Relaxed structures: ScPtGe

Films of ScPtGe with (001) faces were cut to different thicknesses. Each has the bulk's composition, and bare surfaces. The in-plane lattice was held at the bulk's, and all atoms relaxed.

The (001) surface of ScPtGe (Pnma), 3.7 Å film, relaxed in r2SCAN:
6
Lattice="6.6424 0 0 0 4.2207 0 0 0 16.0326" pbc="T T F"
Ge 1.151 1.055 6.863
Sc 3.813 3.166 6.936
Pt 5.428 1.055 7.771
Pt 1.215 3.166 8.262
Sc 2.829 1.055 9.096
Ge 5.491 3.166 9.169

The (001) surface of ScPtGe (Pnma), 3.7 Å film, relaxed in PBEsol:
6
Lattice="6.5525 0 0 0 4.2122 0 0 0 16.0326" pbc="T T F"
Ge 1.144 1.053 6.838
Sc 3.773 3.159 6.95
Pt 5.361 1.053 7.797
Pt 1.191 3.159 8.236
Sc 2.779 1.053 9.083
Ge 5.408 3.159 9.194

The (001) surface of ScPtGe (Pnma), 7.4 Å film, relaxed in r2SCAN:
12
Lattice="6.6424 0 0 0 4.2207 0 0 0 19.7414" pbc="T T F"
Sc 3.22 3.166 6.86
Ge 1.117 1.055 7.33
Pt 5.084 1.055 7.371
Ge 5.596 3.166 8.493
Pt 1.497 3.166 8.858
Sc 3.414 1.055 9.439
Sc 0.093 1.055 10.302
Pt 4.818 3.166 10.883
Ge 2.275 3.166 11.249
Pt 1.763 1.055 12.371
Ge 4.438 1.055 12.412
Sc 6.541 3.166 12.881

The (001) surface of ScPtGe (Pnma), 7.4 Å film, relaxed in PBEsol:
12
Lattice="6.5525 0 0 0 4.2122 0 0 0 19.7414" pbc="T T F"
Sc 3.192 3.159 6.87
Ge 1.095 1.053 7.338
Pt 5.002 1.053 7.366
Ge 5.523 3.159 8.496
Pt 1.484 3.159 8.857
Sc 3.362 1.053 9.437
Sc 0.086 1.053 10.305
Pt 4.761 3.159 10.884
Ge 2.246 3.159 11.245
Pt 1.726 1.053 12.375
Ge 4.371 1.053 12.403
Sc 6.468 3.159 12.871

The (001) surface of ScPtGe (Pnma), 11.1 Å film, relaxed in r2SCAN:
18
Lattice="6.6424 0 0 0 4.2207 0 0 0 23.4502" pbc="T T F"
Sc 3.244 3.166 6.847
Ge 1.059 1.055 7.282
Pt 5.04 1.055 7.43
Ge 5.492 3.166 8.611
Pt 1.393 3.166 8.722
Sc 3.301 1.055 9.489
Sc 0.041 1.055 10.295
Pt 4.712 3.166 11.017
Ge 2.074 3.166 11.111
Ge 4.569 1.055 12.34
Pt 1.931 1.055 12.433
Sc 6.601 3.166 13.155
Sc 3.341 3.166 13.961
Pt 5.249 1.055 14.728
Ge 1.151 1.055 14.84
Pt 1.603 3.166 16.021
Ge 5.583 3.166 16.168
Sc 3.399 1.055 16.603

The (001) surface of ScPtGe (Pnma), 11.1 Å film, relaxed in PBEsol:
18
Lattice="6.5525 0 0 0 4.2122 0 0 0 23.4502" pbc="T T F"
Sc 3.222 3.159 6.862
Ge 1.047 1.053 7.298
Pt 4.975 1.053 7.431
Ge 5.414 3.159 8.626
Pt 1.383 3.159 8.729
Sc 3.256 1.053 9.492
Sc 0.037 1.053 10.305
Pt 4.649 3.159 11.022
Ge 2.041 3.159 11.116
Ge 4.512 1.053 12.334
Pt 1.903 1.053 12.428
Sc 6.515 3.159 13.145
Sc 3.297 3.159 13.958
Pt 5.17 1.053 14.721
Ge 1.139 1.053 14.824
Pt 1.578 3.159 16.019
Ge 5.506 3.159 16.152
Sc 3.331 1.053 16.588

The (001) surface of ScPtGe (Pnma), 14.8 Å film, relaxed in r2SCAN:
24
Lattice="6.6424 0 0 0 4.2207 0 0 0 27.159" pbc="T T F"
Sc 3.281 3.166 6.835
Ge 1.097 1.055 7.254
Pt 5.066 1.055 7.436
Ge 5.495 3.166 8.626
Pt 1.402 3.166 8.695
Sc 3.326 1.055 9.495
Sc 0.062 1.055 10.266
Pt 4.747 3.166 11.043
Ge 2.084 3.166 11.077
Pt 1.997 1.055 12.368
Ge 4.638 1.055 12.379
Sc 0.018 3.166 13.217
Sc 3.339 3.166 13.942
Ge 1.317 1.055 14.78
Pt 5.318 1.055 14.791
Pt 1.426 3.166 16.116
Ge 5.405 3.166 16.082
Sc 3.383 1.055 16.893
Sc 0.004 1.055 17.664
Ge 2.173 3.166 18.533
Pt 4.724 3.166 18.465
Pt 1.744 1.055 19.723
Ge 4.418 1.055 19.905
Sc 6.603 3.166 20.324

The (001) surface of ScPtGe (Pnma), 14.8 Å film, relaxed in PBEsol:
24
Lattice="6.5525 0 0 0 4.2122 0 0 0 27.159" pbc="T T F"
Sc 3.249 3.159 6.853
Ge 1.07 1.053 7.274
Pt 4.991 1.053 7.441
Ge 5.411 3.159 8.644
Pt 1.39 3.159 8.709
Sc 3.274 1.053 9.501
Sc 0.053 1.053 10.28
Ge 2.051 3.159 11.09
Pt 4.686 3.159 11.053
Pt 1.972 1.053 12.37
Ge 4.588 1.053 12.382
Sc 0.027 3.159 13.219
Sc 3.304 3.159 13.94
Ge 1.312 1.053 14.777
Pt 5.249 1.053 14.789
Pt 1.409 3.159 16.106
Ge 5.327 3.159 16.069
Sc 3.329 1.053 16.879
Sc 6.551 1.053 17.658
Pt 4.666 3.159 18.45
Ge 2.135 3.159 18.515
Pt 1.715 1.053 19.718
Ge 4.346 1.053 19.885
Sc 6.525 3.159 20.306
